Relaxed structures: Ga2AsSb

Biaxial strain was applied to Ga2AsSb in the (0001) plane. Positive strain is tensile. Indices refer to the conventional cell of the ordered crystal (R3m). On the cubic axes of the simpler crystal in which As and Sb aren't told apart, (0001) is of the type {111}. The atoms and the rest of the lattice relaxed, so that the only stress is the imposed one.

Ga2AsSb (R3m), -0.75% biaxial strain in the (0001) plane, relaxed in r2SCAN (VASP):
{"group": "R3m", "cell": {"a": 4.147, "c": 20.552}, "sites": [["As", "3a", 0, 0, 0.3754], ["Ga", "3a", 0, 0, 0.0046], ["Ga", "3a", 0, 0, 0.4947], ["Sb", "3a", 0, 0, 0.8754]]}

Ga2AsSb (R3m), -0.75% biaxial strain in the (0001) plane, relaxed in PBEsol (VASP):
{"group": "R3m", "cell": {"a": 4.136, "c": 20.51}, "sites": [["As", "3a", 0, 0, 0.6248], ["Ga", "3a", 0, 0, 0.5054], ["Ga", "3a", 0, 0, 0.9954], ["Sb", "3a", 0, 0, 0.1244]]}

Ga2AsSb (R3m), -0.75% biaxial strain in the (0001) plane, relaxed in LDA (CP2K):
{"group": "R3m", "cell": {"a": 4.105, "c": 20.337}, "sites": [["As", "3a", 0, 0, 0.3752], ["Ga", "3a", 0, 0, 0.0044], ["Ga", "3a", 0, 0, 0.4949], ["Sb", "3a", 0, 0, 0.8755]]}

Ga2AsSb (R3m), -1.5% biaxial strain in the (0001) plane, relaxed in r2SCAN (VASP):
{"group": "R3m", "cell": {"a": 4.115, "c": 20.623}, "sites": [["As", "3a", 0, 0, 0.3755], ["Ga", "3a", 0, 0, 0.0044], ["Ga", "3a", 0, 0, 0.4944], ["Sb", "3a", 0, 0, 0.8757]]}

Ga2AsSb (R3m), -1.5% biaxial strain in the (0001) plane, relaxed in PBEsol (VASP):
{"group": "R3m", "cell": {"a": 4.105, "c": 20.586}, "sites": [["As", "3a", 0, 0, 0.6246], ["Ga", "3a", 0, 0, 0.5057], ["Ga", "3a", 0, 0, 0.9956], ["Sb", "3a", 0, 0, 0.1241]]}

Ga2AsSb (R3m), -1.5% biaxial strain in the (0001) plane, relaxed in LDA (CP2K):
{"group": "R3m", "cell": {"a": 4.074, "c": 20.412}, "sites": [["As", "3a", 0, 0, 0.3755], ["Ga", "3a", 0, 0, 0.0042], ["Ga", "3a", 0, 0, 0.4945], ["Sb", "3a", 0, 0, 0.8758]]}

Ga2AsSb (R3m), -2.25% biaxial strain in the (0001) plane, relaxed in r2SCAN (VASP):
{"group": "R3m", "cell": {"a": 4.084, "c": 20.691}, "sites": [["As", "3a", 0, 0, 0.6243], ["Ga", "3a", 0, 0, 0.506], ["Ga", "3a", 0, 0, 0.9958], ["Sb", "3a", 0, 0, 0.1239]]}

Ga2AsSb (R3m), -2.25% biaxial strain in the (0001) plane, relaxed in PBEsol (VASP):
{"group": "R3m", "cell": {"a": 4.074, "c": 20.666}, "sites": [["As", "3a", 0, 0, 0.6244], ["Ga", "3a", 0, 0, 0.5061], ["Ga", "3a", 0, 0, 0.9958], ["Sb", "3a", 0, 0, 0.1237]]}

Ga2AsSb (R3m), -2.25% biaxial strain in the (0001) plane, relaxed in LDA (CP2K):
{"group": "R3m", "cell": {"a": 4.043, "c": 20.49}, "sites": [["As", "3a", 0, 0, 0.3757], ["Ga", "3a", 0, 0, 0.004], ["Ga", "3a", 0, 0, 0.4942], ["Sb", "3a", 0, 0, 0.8762]]}

Ga2AsSb (R3m), -2.25% biaxial strain in the (0001) plane, other dimensions held, relaxed in r2SCAN (VASP):
{"group": "R3m", "cell": {"a": 4.084, "c": 20.482}, "sites": [["As", "3a", 0, 0, 0.6245], ["Ga", "3a", 0, 0, 0.5058], ["Ga", "3a", 0, 0, 0.9956], ["Sb", "3a", 0, 0, 0.1241]]}

Ga2AsSb (R3m), -2.25% biaxial strain in the (0001) plane, other dimensions held, relaxed in PBEsol (VASP):
{"group": "R3m", "cell": {"a": 4.074, "c": 20.435}, "sites": [["As", "3a", 0, 0, 0.6247], ["Ga", "3a", 0, 0, 0.5059], ["Ga", "3a", 0, 0, 0.9956], ["Sb", "3a", 0, 0, 0.1239]]}

Ga2AsSb (R3m), -2.25% biaxial strain in the (0001) plane, other dimensions held, relaxed in LDA (CP2K):
{"group": "R3m", "cell": {"a": 4.043, "c": 20.263}, "sites": [["As", "3a", 0, 0, 0.3754], ["Ga", "3a", 0, 0, 0.0042], ["Ga", "3a", 0, 0, 0.4944], ["Sb", "3a", 0, 0, 0.876]]}
